Relaxed structures: Y2O2Te

One point defect at a time was put into Y2O2Te: O vacancy; Te vacancy. The perfect cell has 25 atoms. Its lattice was held, and the atoms relaxed.

A neutral O vacancy in Y2O2Te (I4/mmm), 25-atom cell, relaxed in r2SCAN (VASP):
{"group": "I-4", "cell": {"a": 8.777, "c": 12.46}, "sites": [["O", "2c", 0, 0.5, 0.25], ["O", "8g", 0.098, 0.1996, 0.2501], ["O", "8g", 0.0992, 0.204, 0.7503], ["Te", "2b", 0, 0, 0.5], ["Te", "8g", 0.0985, 0.6984, 0.9982], ["Y", "4e", 0, 0, 0.1636], ["Y", "8g", 0.1004, 0.7019, 0.6608], ["Y", "8g", 0.1018, 0.6999, 0.3363]]}

A neutral O vacancy in Y2O2Te (I4/mmm), 25-atom cell, relaxed in PBEsol (VASP):
{"group": "I-4", "cell": {"a": 8.697, "c": 12.301}, "sites": [["O", "2c", 0, 0.5, 0.25], ["O", "8g", 0.098, 0.1994, 0.2501], ["O", "8g", 0.099, 0.2047, 0.7504], ["Te", "2b", 0, 0, 0.5], ["Te", "8g", 0.0981, 0.6981, 0.9982], ["Y", "4e", 0, 0, 0.1627], ["Y", "8g", 0.1007, 0.7025, 0.6594], ["Y", "8g", 0.1019, 0.7, 0.337]]}

A neutral Te vacancy in Y2O2Te (I4/mmm), 25-atom cell, relaxed in r2SCAN (VASP):
{"group": "I4/m", "cell": {"a": 8.777, "c": 12.46}, "sites": [["O", "4d", 0, 0.5, 0.25], ["O", "16i", 0.0995, 0.1993, 0.2529], ["Te", "8h", 0.1288, 0.6926, 0.5], ["Y", "4e", 0, 0, 0.3385], ["Y", "16i", 0.0983, 0.7021, 0.1644]]}

A neutral Te vacancy in Y2O2Te (I4/mmm), 25-atom cell, relaxed in PBEsol (VASP):
{"group": "I4/m", "cell": {"a": 8.697, "c": 12.301}, "sites": [["O", "4d", 0, 0.5, 0.25], ["O", "16i", 0.0992, 0.1995, 0.251], ["Te", "8h", 0.1238, 0.6933, 0.5], ["Y", "4e", 0, 0, 0.3384], ["Y", "16i", 0.0997, 0.7003, 0.1632]]}
